Computed properties of Zr2WMoS8 (Pmm2)

The starting structure is that of MoS2 (P6_3/mmc), with 1/2 of the Mo replaced by Zr and 1/4 of the Mo replaced by W in one ordered arrangement.

The geometry is from r2SCAN+D3(BJ) (VASP, 500 eV cutoff) under symmetry constraints. Values from rev-vdW-DF2 (VASP) follow a separate relaxation.

Computing times, on virtual CPUs of a shared Intel Xeon server
Method | k-points | One run
r2SCAN+D3(BJ) (VASP) | 10×3×6 | not given
r2SCAN+D3(BJ) (GPAW) | 10×3×6 | 3.6 min on 8 CPUs
rev-vdW-DF2 (VASP) | 10×3×6 | not given
r2SCAN+rVV10 (VASP) | 10×3×6 | not given
r2SCAN-L (VASP) | 10×3×6 | not given
HSE06+D3(BJ) (VASP) | 6×2×3 | not given
PBEsol+DMFT (w2dynamics) | 10×6×4 | not given
One run is the wall time to compute the 12-atom cell from scratch, at fixed geometry with those k-points, plus any analysis of its bands, orbitals and charges, which differs between methods. DMFT's k-points and times are for primitive cells, which can have fewer atoms, and one run covers its bands and all the iterations of its loop.

The formation energy's elemental references include the S8 molecule. The density of states is a broadened average over interpolated bands, and can be 20% or more from the value at the Fermi level itself.

Method | Formation energy (eV/atom) | Volume per atom (Å³) | Density of states within 0.4 eV of E_F (states/eV per atom)
r2SCAN+D3(BJ) | −1.207 | 20.00 | 0.51
rev-vdW-DF2 | −1.152 | 19.80 | 0.58

It has no band gap in r2SCAN+D3(BJ), and the states at the Fermi level are mainly Mo d, S p and W d. Dynamical mean-field theory (PBEsol+DMFT in w2dynamics; U = 3.2 eV and J = 0.53 eV on Mo d; a static U of 3 eV on S p) describes the paramagnet at 600 K. Such results depend on U and J, and some true Mott insulators stay metals. The paramagnet is a Fermi liquid. It has a mass enhancement of 1.1 and no large unscreened d moment.

data_Zr2WMoS8
_symmetry_space_group_name_H-M 'Pmm2'
_symmetry_Int_Tables_number 25
_cell_length_a 3.329
_cell_length_b 12.224
_cell_length_c 5.898
_cell_angle_alpha 90
_cell_angle_beta 90
_cell_angle_gamma 90
loop_
_atom_site_label
_atom_site_fract_x
_atom_site_fract_y
_atom_site_fract_z
S1 0.5 0.3684 0.1528
S2 0.5 0.1297 0.8475
S3 0 0.3766 0.6837
S4 0 0.1244 0.3148
Zr1 0 0 0.673
Zr2 0 0.5 0.3197
Mo1 0.5 0 0.1637
W1 0.5 0.5 0.8464